Relaxed structures: ScIrGa

Films of ScIrGa with (10-10) faces were cut to different thicknesses. Each has the bulk's composition, and bare surfaces. Indices refer to the conventional cell of the ordered crystal (P-62m). The in-plane lattice was held at the bulk's, and all atoms relaxed.

ScIrGa (P-62m), relaxed in PBEsol:
{"group": "P-62m", "cell": {"a": 6.987, "c": 3.542}, "sites": [["Ga", "3g", 0, 0.2642, 0.5], ["Ir", "1a", 0, 0, 0], ["Ir", "2d", "1/3", "2/3", 0.5], ["Sc", "3f", 0, 0.5977, 0]]}

ScIrGa (P-62m), relaxed in r2SCAN+SOC:
{"group": "P-62m", "cell": {"a": 6.964, "c": 3.635}, "sites": [["Ga", "3g", 0, 0.261, 0.5], ["Ir", "1a", 0, 0, 0], ["Ir", "2d", "1/3", "2/3", 0.5], ["Sc", "3f", 0, 0.5973, 0]]}

The (10-10) surface of ScIrGa (P-62m), 6.1 Å film, relaxed in r2SCAN:
9
Lattice="6.9349 0 0 0 3.6713 0 0 0 17.8676" pbc="T T F"
Sc 1.89 0 6.704
Ir 0.044 1.836 7.037
Ga 4.448 1.836 7.376
Ir 3.469 0 8.934
Sc 6.355 0 8.934
Ga 1.686 1.836 8.934
Ga 4.448 1.836 10.492
Ir 0.044 1.836 10.831
Sc 1.89 0 11.164

The (10-10) surface of ScIrGa (P-62m), 6.1 Å film, relaxed in PBEsol:
9
Lattice="6.9867 0 0 0 3.5416 0 0 0 17.8676" pbc="T T F"
Sc 1.915 0 6.696
Ir 0.041 1.771 7.025
Ga 4.495 1.771 7.334
Ir 3.49 0 8.934
Sc 6.387 0 8.934
Ga 1.673 1.771 8.934
Ga 4.495 1.771 10.533
Ir 0.041 1.771 10.843
Sc 1.915 0 11.172

The (10-10) surface of ScIrGa (P-62m), 6.1 Å film, relaxed in r2SCAN+SOC:
9
Lattice="6.9681 0 0 0 3.6298 0 0 0 17.8676" pbc="T T F"
Sc 1.904 0 6.696
Ir 0.043 1.815 7.024
Ga 4.478 1.815 7.375
Ir 3.483 0 8.934
Sc 6.379 0 8.934
Ga 1.678 1.815 8.934
Ga 4.478 1.815 10.493
Ir 0.043 1.815 10.843
Sc 1.904 0 11.171

The (10-10) surface of ScIrGa (P-62m), 12.1 Å film, relaxed in r2SCAN:
18
Lattice="6.9349 0 0 0 3.6713 0 0 0 23.9179" pbc="T T F"
Sc 1.816 0 6.732
Ir 0.016 1.836 7.079
Ga 4.433 1.836 7.382
Ir 3.478 0 8.877
Sc 6.341 0 9.001
Ga 1.68 1.836 9.007
Ga 4.395 1.836 10.473
Ir 0.015 1.836 10.995
Sc 2.097 0 11.343
Sc 5.565 0 12.575
Ir 3.482 1.836 12.923
Ga 0.928 1.836 13.445
Sc 2.873 0 14.917
Ga 5.148 1.836 14.911
Ir 0.011 0 15.041
Ga 0.966 1.836 16.536
Ir 3.483 1.836 16.839
Sc 5.284 0 17.186

The (10-10) surface of ScIrGa (P-62m), 12.1 Å film, relaxed in PBEsol:
18
Lattice="6.9867 0 0 0 3.5416 0 0 0 23.9179" pbc="T T F"
Sc 1.843 0 6.704
Ir 0.018 1.771 7.052
Ga 4.49 1.771 7.302
Ir 3.503 0 8.849
Sc 6.371 0 8.984
Ga 1.667 1.771 9.001
Ga 4.43 1.771 10.49
Ir 0.015 1.771 10.988
Sc 2.115 0 11.34
Sc 5.609 0 12.578
Ir 3.509 1.771 12.929
Ga 0.937 1.771 13.428
Sc 2.878 0 14.934
Ga 5.16 1.771 14.917
Ir 0.01 0 15.069
Ga 0.997 1.771 16.616
Ir 3.511 1.771 16.866
Sc 5.337 0 17.214

The (10-10) surface of ScIrGa (P-62m), 12.1 Å film, relaxed in r2SCAN+SOC:
18
Lattice="6.9681 0 0 0 3.6298 0 0 0 23.9179" pbc="T T F"
Sc 1.833 0 6.711
Ir 0.02 1.815 7.058
Ga 4.478 1.815 7.377
Ir 3.492 0 8.864
Sc 6.362 0 8.984
Ga 1.673 1.815 8.997
Ga 4.415 1.815 10.481
Ir 0.01 1.815 10.988
Sc 2.105 0 11.341
Sc 5.589 0 12.577
Ir 3.494 1.815 12.93
Ga 0.931 1.815 13.437
Sc 2.877 0 14.934
Ga 5.157 1.815 14.921
Ir 0.008 0 15.054
Ga 0.994 1.815 16.541
Ir 3.504 1.815 16.86
Sc 5.317 0 17.207

The (10-10) surface of ScIrGa (P-62m), 18.2 Å film, relaxed in r2SCAN:
27
Lattice="6.9349 0 0 0 3.6713 0 0 0 29.9682" pbc="T T F"
Sc 1.805 0 6.746
Ir 0.023 1.836 7.103
Ga 4.444 1.836 7.378
Ir 3.485 0 8.857
Sc 6.336 0 9.019
Ga 1.69 1.836 9.029
Ga 4.382 1.836 10.48
Ir 0.006 1.836 10.989
Sc 2.099 0 11.364
Sc 5.525 0 12.584
Ir 3.47 1.836 12.924
Ga 0.912 1.836 13.439
Sc 2.825 0 14.984
Ir 6.925 0 14.984
Ga 5.111 1.836 14.984
Ga 0.912 1.836 16.529
Ir 3.47 1.836 17.044
Sc 5.525 0 17.384
Sc 2.099 0 18.604
Ir 0.006 1.836 18.98
Ga 4.382 1.836 19.488
Sc 6.336 0 20.95
Ga 1.69 1.836 20.939
Ir 3.485 0 21.111
Ga 4.444 1.836 22.59
Ir 0.023 1.836 22.866
Sc 1.805 0 23.222

The (10-10) surface of ScIrGa (P-62m), 18.2 Å film, relaxed in PBEsol:
27
Lattice="6.9867 0 0 0 3.5416 0 0 0 29.9682" pbc="T T F"
Sc 1.847 0 6.709
Ir 0.031 1.771 7.061
Ga 4.507 1.771 7.29
Ir 3.516 0 8.827
Sc 6.373 0 8.984
Ga 1.682 1.771 9.008
Ga 4.421 1.771 10.487
Ir 0.008 1.771 10.967
Sc 2.115 0 11.345
Sc 5.565 0 12.569
Ir 3.486 1.771 12.927
Ga 0.924 1.771 13.399
Sc 2.816 0 14.984
Ir 6.964 0 14.984
Ga 5.11 1.771 14.984
Ga 0.924 1.771 16.569
Ir 3.486 1.771 17.041
Sc 5.565 0 17.4
Sc 2.115 0 18.623
Ir 0.008 1.771 19.001
Ga 4.421 1.771 19.481
Sc 6.373 0 20.984
Ga 1.682 1.771 20.961
Ir 3.516 0 21.142
Ga 4.507 1.771 22.679
Ir 0.031 1.771 22.908
Sc 1.847 0 23.259

The (10-10) surface of ScIrGa (P-62m), 18.2 Å film, relaxed in r2SCAN+SOC:
27
Lattice="6.9681 0 0 0 3.6298 0 0 0 29.9682" pbc="T T F"
Sc 1.83 0 6.714
Ir 0.026 1.815 7.066
Ga 4.485 1.815 7.361
Ir 3.498 0 8.844
Sc 6.359 0 8.987
Ga 1.683 1.815 9.001
Ga 4.406 1.815 10.477
Ir 0.006 1.815 10.97
Sc 2.106 0 11.347
Sc 5.556 0 12.574
Ir 3.483 1.815 12.922
Ga 0.92 1.815 13.418
Sc 2.824 0 14.984
Ir 6.958 0 14.984
Ga 5.121 1.815 14.984
Ga 0.92 1.815 16.551
Ir 3.483 1.815 17.046
Sc 5.556 0 17.394
Sc 2.106 0 18.621
Ir 0.006 1.815 18.998
Ga 4.406 1.815 19.491
Sc 6.359 0 20.981
Ga 1.683 1.815 20.967
Ir 3.498 0 21.125
Ga 4.485 1.815 22.607
Ir 0.026 1.815 22.902
Sc 1.83 0 23.254
